Relaxed structures: Ga3AlN4

Biaxial strain was applied to Ga3AlN4 in the (100) plane. Positive strain is tensile. Indices refer to the conventional cell of the ordered crystal (Cm). On the hexagonal axes of the simpler crystal in which Al and Ga aren't told apart, (100) is of the type {0001}. The atoms and the rest of the lattice relaxed, so that the only stress is the imposed one.

Ga3AlN4 (Cm), +1% biaxial strain in the (100) plane, relaxed in PBE (VASP):
{"group": "Cm", "cell": {"a": 11.754, "b": 3.228, "c": 5.587, "beta": 118.38}, "sites": [["Al", "2a", 0.4984, 0, 0.165], ["Ga", "2a", 0.2479, 0, 0.5803], ["Ga", "2a", 0.2502, 0.5, 0.0841], ["Ga", "2a", 0.4989, 0.5, 0.6661], ["N", "2a", 0.184, 0.5, 0.3499], ["N", "2a", 0.1892, 0, 0.8565], ["N", "2a", 0.4392, 0, 0.7797], ["N", "2a", 0.4423, 0.5, 0.2684]]}

Ga3AlN4 (Cm), +2% biaxial strain in the (100) plane, relaxed in PBE (VASP):
{"group": "Cm", "cell": {"a": 11.739, "b": 3.259, "c": 5.643, "beta": 118.73}, "sites": [["Al", "2a", 0.0021, 0.5, 0.8354], ["Ga", "2a", 0.0017, 0, 0.3345], ["Ga", "2a", 0.2504, 0, 0.9165], ["Ga", "2a", 0.2526, 0.5, 0.4202], ["N", "2a", 0.0572, 0, 0.7312], ["N", "2a", 0.0603, 0.5, 0.2197], ["N", "2a", 0.3103, 0.5, 0.143], ["N", "2a", 0.3155, 0, 0.6495]]}

Ga3AlN4 (Cm), +3% biaxial strain in the (100) plane, relaxed in PBE (VASP):
{"group": "Cm", "cell": {"a": 11.725, "b": 3.291, "c": 5.698, "beta": 119.07}, "sites": [["Al", "2a", 0.0025, 0.5, 0.8359], ["Ga", "2a", 0.0022, 0, 0.3349], ["Ga", "2a", 0.2509, 0, 0.917], ["Ga", "2a", 0.2532, 0.5, 0.4207], ["N", "2a", 0.0568, 0, 0.7309], ["N", "2a", 0.0598, 0.5, 0.2192], ["N", "2a", 0.3098, 0.5, 0.1425], ["N", "2a", 0.3149, 0, 0.649]]}

Ga3AlN4 (Cm), +3% biaxial strain in the (100) plane, other dimensions held, relaxed in PBE (VASP):
{"group": "Cm", "cell": {"a": 11.848, "b": 3.291, "c": 5.698, "beta": 118.74}, "sites": [["Al", "2a", 0.0019, 0.5, 0.8354], ["Ga", "2a", 0.0015, 0, 0.3343], ["Ga", "2a", 0.2503, 0, 0.9165], ["Ga", "2a", 0.2525, 0.5, 0.42], ["N", "2a", 0.0574, 0, 0.7315], ["N", "2a", 0.0604, 0.5, 0.2197], ["N", "2a", 0.3104, 0.5, 0.1431], ["N", "2a", 0.3156, 0, 0.6496]]}
